ZrPtGa5 (P4/mmm)

The starting structure is a calculated one from the Alexandria database (agm002213348).

We optimised the atoms and lattice with plane-wave PBEsol in our DFT code, keeping the symmetry. For comparison we relaxed it with the machine-learned potential PET-OMat-S.

Computing times, on virtual CPUs of a shared AMD EPYC server
Method | k-points | One run
PBEsol (our DFT code) | 9×9×6 | 32 s on 1 CPU
r2SCAN (our DFT code) | 9×9×6 | 62 s on 1 CPU
HSE06 (our DFT code) | 7×7×5 | 52 s on 4 CPUs
HSE03 (our DFT code) | 7×7×5 | 56 s on 4 CPUs
PET-OMat-S | n/a | under 1 s on 1 CPU
One run is the wall time to compute the 7-atom cell from scratch, at fixed geometry with those k-points, plus any analysis of its bands, orbitals and charges, which differs between methods.

The resistivity is only the part that phonons cause in a perfect, ordered crystal, by the Boltzmann equation with harmonic phonons and no thermal expansion. In tests, half of 74 compounds measured 1.1 to 2 times r2SCAN's value, or 1.2 to 2.1 times PBEsol's, in part from their defects. A quarter measured more, carbides often several times as much, and a few about a third less than was computed. Spin-orbit coupling is left out, and can matter with Pt: in tests with Ta, W, Re, Ir and Pt, leaving it out put the resistivity 4 to 36% low. With a mean free path under about 3 nm a real metal's resistivity begins to saturate. That is left out, and may be why PBEsol puts titanium's and vanadium's about 25% high. The mean over directions is the inverse of the mean conductivity, and is near a polycrystal's value.

The crystal is tetragonal (P4/mmm). Its primitive cell in extended XYZ format, in Å:
7
Lattice="4.264 0 0 0 4.264 0 0 0 6.5808" pbc="T T T"
Ga 2.132 2.132 0
Ga 0 2.132 1.89
Ga 0 2.132 4.69
Ga 2.132 0 1.89
Ga 2.132 0 4.69
Zr 0 0 0
Pt 0 0 3.29

At 0 K, PBEsol finds no imaginary vibration in a supercell of 126 atoms.

Property | PBEsol | PET-OMat-S
Formation energy (eV/atom) | −0.503 | −0.486
Volume per atom (Å³) | 17.09 | 17.87
Resistivity from phonons at 300 K (mean over directions), in μΩ cm | 57.5 | n/a
Bulk modulus (GPa) | 115 | 103

It has no band gap in PBEsol. It has none in HSE06 or HSE03 either. mBEEF in the program VASP has no result, as its relaxation didn't settle in 14 steps.